Relaxed structures: RbAsF4

In RbAsF4, a fraction x of the F atoms was replaced by Cl. Every composition used one cell of 12 atoms with 8 of these sites, and the atoms and the lattice relaxed.

Rb2As2Cl3F5 (P1), relaxed in r2SCAN:
12
Lattice="-4.9919 -0.0412 -0.7033 -2.0847 -0.337 -7.7484 0.343 -8.247 -0.1208" pbc="T T T"
Rb -6.449 -8.527 -8.375
Rb -4.511 -4.736 -7.46
Cl -4.507 -1.662 -6.366
F -2.266 -5.959 -6.118
F -5.89 -5.131 -4.913
F -1.13 -7.598 -4.659
As -2.195 -6.274 -4.282
F -3.428 -3.404 -4.291
As -4.797 -2.349 -4.025
F -3.869 -0.952 -3.539
Cl -1.66 -6.769 -1.789
Cl -4.736 -3.056 -1.668

RbAsCl2F2 (C2), relaxed in PBEsol (doubtful):
{"group": "C2", "cell": {"a": 8.33, "b": 5.267, "c": 8.298, "beta": 108.13}, "sites": [["As", "2a", 0, 0.4958, 0], ["Cl", "4c", 0.095, 0.4862, 0.3128], ["F", "4c", 0.1549, 0.2697, 0.0006], ["Rb", "2b", 0, 0.987, 0.5]]}

RbAsCl2F2 (C2), relaxed in r2SCAN:
{"group": "C2", "cell": {"a": 8.225, "b": 5.212, "c": 8.495, "beta": 107.39}, "sites": [["As", "2a", 0, 0.4985, 0], ["Cl", "4c", 0.0919, 0.4843, 0.3062], ["F", "4c", 0.1552, 0.2713, 0.0009], ["Rb", "2b", 0, 0.9848, 0.5]]}

RbAsCl3F (P1), relaxed in r2SCAN:
12
Lattice="-5.2095 0.1334 -0.7557 -2.1988 -1.3283 -7.9385 0.7911 -9.3182 -1.2222" pbc="T T T"
Rb -1.529 -10.545 -8.767
Rb -4.529 -5.82 -8.534
Cl -2.057 -7.663 -7.284
Cl -5.057 -2.937 -7.051
Cl -5.462 -9.061 -5.582
F -0.76 -6.32 -5.01
As -1.85 -7.679 -4.827
F -3.76 -1.594 -4.777
Cl -3.253 -4.469 -4.593
As -4.85 -2.953 -4.594
Cl -1.714 -7.352 -2.383
Cl -4.714 -2.626 -2.15

RbAsCl4 (C2), relaxed in r2SCAN:
{"group": "C2", "cell": {"a": 10.219, "b": 5.394, "c": 7.799, "beta": 113.58}, "sites": [["As", "2a", 0, 0.4946, 0], ["Cl", "4c", 0.1244, 0.5221, 0.3448], ["Cl", "4c", 0.1524, 0.2149, 0.9827], ["Rb", "2b", 0, 0.0259, 0.5]]}
